Relaxed structures: Ba9In4

Films of Ba9In4 with (101) faces were cut to different thicknesses. Each has the bulk's composition, and bare surfaces. The in-plane lattice was held at the bulk's, and all atoms relaxed.

Ba9In4 (I4/m), relaxed in r2SCAN:
{"group": "I4/m", "cell": {"a": 14.109, "c": 5.985}, "sites": [["Ba", "2a", 0, 0, 0], ["Ba", "8h", 0.1096, 0.1872, 0.5], ["Ba", "8h", 0.1159, 0.3706, 0], ["In", "8h", 0.0987, 0.7606, 0]]}

Ba9In4 (I4/m), relaxed in PBEsol:
{"group": "I4/m", "cell": {"a": 13.751, "c": 5.858}, "sites": [["Ba", "2a", 0, 0, 0], ["Ba", "8h", 0.108, 0.1873, 0.5], ["Ba", "8h", 0.1157, 0.3711, 0], ["In", "8h", 0.1006, 0.7628, 0]]}

The (101) surface of Ba9In4 (I4/m), 5.4 Å film, relaxed in r2SCAN:
13
Lattice="10.416 0.0034 0 -0.8634 10.3802 0 0 0 17.2263" pbc="T T F"
Ba 1.917 3.496 6.651
Ba 6.602 5.249 6.68
Ba -0.516 8.323 6.68
Ba 4.17 10.076 6.651
In 2.026 0.509 8.613
Ba 8.683 1.598 8.613
In 4.924 2.684 8.613
In 9.675 5.179 8.613
In 6.827 8.396 8.613
Ba 6.602 5.249 10.547
Ba -0.516 8.323 10.547
Ba 1.917 3.496 10.575
Ba 4.17 10.076 10.575

The (101) surface of Ba9In4 (I4/m), 5.4 Å film, relaxed in PBEsol:
13
Lattice="10.1554 0.0001 0 -0.845 10.1202 0 0 0 17.2263" pbc="T T F"
Ba 1.864 3.473 6.68
Ba 6.41 5.101 6.7
Ba -0.481 8.129 6.7
Ba 4.066 9.756 6.68
In 1.981 0.532 8.613
Ba 8.465 1.555 8.613
In 4.794 2.578 8.613
In 9.409 5.075 8.613
In 6.676 8.155 8.613
Ba 1.864 3.474 10.546
Ba 6.411 5.101 10.526
Ba -0.48 8.129 10.526
Ba 4.066 9.757 10.546

The (101) surface of Ba9In4 (I4/m), 10.8 Å film, relaxed in r2SCAN:
26
Lattice="10.416 0.0034 0 -0.8634 10.3802 0 0 0 22.6165" pbc="T T F"
Ba 6.613 5.37 6.586
Ba 1.689 2.647 6.74
Ba 9.658 8.201 6.951
Ba 3.716 9.863 7.606
Ba 8.211 1.398 8.199
In 4.807 2.945 8.232
In 9.774 4.81 8.194
In 6.572 8.196 8.905
Ba 3.003 5.934 9.013
In 1.533 0.033 9.446
Ba 6.903 4.922 10.622
Ba -0.526 7.33 10.645
Ba 0.825 3.225 11.189
Ba 4.392 1.561 11.428
Ba 4.879 7.837 11.971
Ba 7.867 10.249 11.995
In 3.684 4.753 13.17
Ba 1.35 9.233 13.603
In 8.197 6.974 13.712
In 0.41 1.842 14.384
Ba 7.422 3.392 14.418
In 4.995 10.361 14.423
Ba 0.637 5.303 15.011
Ba 5.111 6.969 15.666
Ba 3.527 2.139 15.877
Ba 8.157 9.8 16.03

The (101) surface of Ba9In4 (I4/m), 10.8 Å film, relaxed in PBEsol:
26
Lattice="10.1554 0.0001 0 -0.845 10.1202 0 0 0 22.6165" pbc="T T F"
Ba 6.362 5.265 6.654
Ba 1.609 2.572 6.804
Ba 9.443 8.032 6.999
Ba 3.597 9.616 7.708
In 9.464 4.706 8.217
Ba 7.977 1.37 8.266
In 4.607 2.887 8.378
In 6.447 7.981 8.955
Ba 2.884 5.858 9.052
In 1.458 0.047 9.513
Ba 6.693 4.77 10.663
Ba -0.528 7.14 10.667
Ba 0.86 3.193 11.114
Ba 4.225 1.472 11.502
Ba 4.768 7.646 11.949
Ba 7.702 10.015 11.953
In 3.627 4.618 13.103
Ba 1.356 8.927 13.565
In 7.948 6.804 13.662
In 0.478 1.778 14.239
Ba 7.264 3.295 14.35
In 4.932 10.079 14.4
Ba 0.643 5.169 14.909
Ba 4.952 6.753 15.617
Ba 3.476 2.093 15.813
Ba 8.033 9.52 15.962

The (101) surface of Ba9In4 (I4/m), 16.2 Å film, relaxed in r2SCAN:
39
Lattice="10.416 0.0034 0 -0.8634 10.3802 0 0 0 28.0068" pbc="T T F"
Ba 1.83 2.605 6.439
Ba 6.805 5.418 6.528
Ba -0.593 8.223 6.983
Ba 3.842 9.546 7.476
In 5.094 2.69 7.667
Ba 8.523 1.366 8.246
In -0.394 4.833 8.193
In 6.743 8.237 8.979
Ba 3.093 5.192 9.152
In 1.685 0.35 9.384
Ba 7.14 4.992 10.407
Ba -0.174 7.549 10.68
Ba 4.857 1.458 10.865
Ba 0.412 3.247 11.641
Ba 4.68 7.671 11.981
Ba 7.698 10.018 12.215
In 3.705 4.37 12.787
Ba 2.322 0.312 13.42
In 8.26 6.597 13.517
Ba 6.95 3.192 14.003
In 4.777 10.167 14.49
Ba 1.161 6.069 14.586
In 10.195 2.014 15.22
Ba 5.339 6.747 15.792
Ba 8.356 9.094 16.025
Ba 3.072 3.134 16.365
Ba 9.043 4.926 17.142
Ba 2.794 9.212 17.326
Ba 6.759 1.393 17.599
In 1.798 6.031 18.623
Ba 0.39 1.189 18.855
In 6.294 8.528 19.028
In 3.877 1.548 19.814
Ba 5.377 5.018 19.761
In 8.806 3.694 20.339
Ba 9.194 7.219 20.531
Ba 3.213 8.538 21.024
Ba 7.094 0.966 21.479
Ba 1.654 3.776 21.568

The (101) surface of Ba9In4 (I4/m), 16.2 Å film, relaxed in PBEsol:
39
Lattice="10.1554 0.0001 0 -0.845 10.1202 0 0 0 28.0068" pbc="T T F"
Ba 1.76 2.492 6.532
Ba 6.565 5.341 6.68
Ba -0.562 8.054 7.12
Ba 3.688 9.214 7.673
In 4.953 2.57 7.779
Ba 8.306 1.332 8.324
In 9.729 4.701 8.29
In 6.627 8.042 9.119
Ba 2.945 4.913 9.295
In 1.61 0.428 9.515
Ba 6.932 4.84 10.476
Ba -0.138 7.362 10.751
Ba 4.776 1.368 10.942
Ba 0.34 3.178 11.738
Ba 4.539 7.465 12.007
Ba 7.527 9.778 12.228
In 3.616 4.193 12.816
Ba 2.253 0.29 13.408
In 8.013 6.421 13.515
Ba 6.775 3.11 14.003
In 4.692 9.919 14.492
Ba 1.142 5.93 14.599
In 9.934 2.027 15.191
Ba 5.178 6.562 15.778
Ba 8.166 8.876 16
Ba 3.055 3.042 16.269
Ba 8.774 4.852 17.064
Ba 2.688 8.978 17.256
Ba 6.618 1.38 17.531
In 1.784 5.792 18.492
Ba 0.449 1.306 18.711
In 6.078 8.298 18.888
In 3.821 1.519 19.717
Ba 5.244 4.888 19.683
In 8.597 3.65 20.227
Ba 9.017 7.127 20.334
Ba 3.112 8.286 20.887
Ba 6.985 0.879 21.327
Ba 1.635 3.728 21.475
